Relaxed structures: Ba2CaWO6

In Ba2CaWO6, every Ca atom was replaced by Sr or Cd. Each began in the structure of Ba2CaWO6, and the atoms and the lattice relaxed within its symmetry.

Ba2CaWO6 (I4/m), relaxed in MS-PBEl (VASP):
{"group": "I4/m", "cell": {"a": 5.981, "c": 8.539}, "sites": [["Ba", "4d", 0, 0.5, 0.25], ["Ca", "2a", 0, 0, 0], ["O", "4e", 0, 0, 0.2724], ["O", "8h", 0.1906, 0.7372, 0.5], ["W", "2b", 0, 0, 0.5]]}

Ba2SrWO6 (I4/m), relaxed in PBEsol (VASP):
{"group": "I4/m", "cell": {"a": 5.986, "c": 8.678}, "sites": [["Ba", "4d", 0, 0.5, 0.25], ["O", "4e", 0, 0, 0.2767], ["O", "8h", 0.1605, 0.72, 0.5], ["Sr", "2a", 0, 0, 0], ["W", "2b", 0, 0, 0.5]]}

Ba2CdWO6 (I4/m), relaxed in LDA (GPAW):
{"group": "I4/m", "cell": {"a": 5.801, "c": 8.294}, "sites": [["Ba", "4d", 0, 0.5, 0.25], ["Cd", "2a", 0, 0, 0], ["O", "4e", 0, 0, 0.2702], ["O", "8h", 0.1992, 0.7391, 0.5], ["W", "2b", 0, 0, 0.5]]}

Ba2CdWO6 (I4/m), relaxed in MS-PBEl (VASP):
{"group": "I4/m", "cell": {"a": 5.945, "c": 8.5}, "sites": [["Ba", "4d", 0, 0.5, 0.25], ["Cd", "2a", 0, 0, 0], ["O", "4e", 0, 0, 0.2719], ["O", "8h", 0.1925, 0.7369, 0.5], ["W", "2b", 0, 0, 0.5]]}
